Cs2AlHF4 (P4/mmm)

This crystal was built from Cs2AlF5 (P4/mmm) by replacing 20% of the F by H in an ordered pattern.

We optimised the atoms and lattice with plane-wave HSE06 in VASP, keeping the symmetry. For comparison we relaxed it with r2SCAN (VASP) and the machine-learned potential SevenNet-l3i5.

Computing times, on virtual CPUs of a shared AMD EPYC server
Method | k-points | One run
HSE06 (VASP) | 2×2×3 | 7.1 min on 1 CPU
r2SCAN (VASP) | 4×4×7 | 2.9 min on 2 CPUs
MGGAC (VASP) | 4×4×7 | 6.8 min on 1 CPU
M05-2X (VASP) | 2×2×4 | 3.6 min on 4 CPUs
HSE06+BSE (VASP) | 4×4×7 | 15 min on 16 CPUs
SevenNet-l3i5 | n/a | under 1 s on 1 CPU
One run is the wall time to compute the 8-atom cell from scratch, at fixed geometry with those k-points, plus any analysis of its bands, orbitals and charges, which differs between methods. Semilocal runs correct the energies, forces and stresses of HSE06 (VASP) for a coarse k-mesh, and a single run's time leaves them out. The time of a method with +BSE in its name includes its semilocal bands and screening, but not the run whose gap it borrows.

The HSE06 k-mesh is coarse, which can put its gap about 0.1 eV off.

{"space_group": "P4/mmm (No. 123)", "abc_angstrom": [6.654, 6.654, 3.8], "angles": [90, 90, 90], "sites": [["H", "1b", 0, 0, 0.5], ["F", "4j", 0.1909, 0.1909, 0], ["Al", "1a", 0, 0, 0], ["Cs", "2e", 0, 0.5, 0.5]]}

At 0 K, PBEsol in the program Quantum ESPRESSO finds no imaginary vibration at the zone centre, though SevenNet-l3i5 finds it unstable, with imaginary vibration at the zone centre (down to 158i cm⁻¹). Its HSE06 energy of mixing from Cs2AlF5 and Cs2AlH5 in the P4/mmm structure is +25 meV/atom.

Property | Method and value
Band gap (eV) | HSE06 gives 5.52, r2SCAN gives 4.96
Formation energy (eV/atom) | HSE06 gives −2.725, r2SCAN gives −2.862, SevenNet-l3i5 gives −2.644
Volume per atom (Å³) | HSE06 gives 21.03, r2SCAN gives 20.65, SevenNet-l3i5 gives 21.67
Bulk modulus (GPa) | HSE06 gives 24, r2SCAN gives 27, SevenNet-l3i5 gives 22

In HSE06 the gap is indirect; the conduction edge is mainly Cs d, Cs s and F p. M05-2X typically makes a semiconductor's gap 2.1 eV too wide. The hybrid M05-2X in the program VASP disagrees on the band gap, giving 7.92 eV. Local-orbital LDA in the program SIESTA disagrees on the volume per atom, giving 18.37 Å³. Excitons were added by the Bethe-Salpeter equation (HSE06+BSE, in VASP), on r2SCAN bands moved rigidly to the gap of HSE06. In tests, such excitons' binding energies lay 10 to 90% above those of published calculations. The ions are held still. In a polar crystal their screening weakens the real binding, at times severalfold if it is well under 1 eV. The equation's k-mesh and limited bands can put its refractive index 5% off, or 10% near the absorption edge. HSE06's gap is often 1 to 3 eV too narrow in a wide-gap crystal, and about 1 eV in a thin film, which puts the excitons too low by as much, and an index up to 15% too high. In HSE06+BSE, the lowest direct exciton's binding energy is 1.33 eV, the lowest bright exciton's energy is 5.03 eV and the mean refractive index at 589 nm is 1.55. The binding energy counts from the smallest direct gap, and that exciton is dark or weak.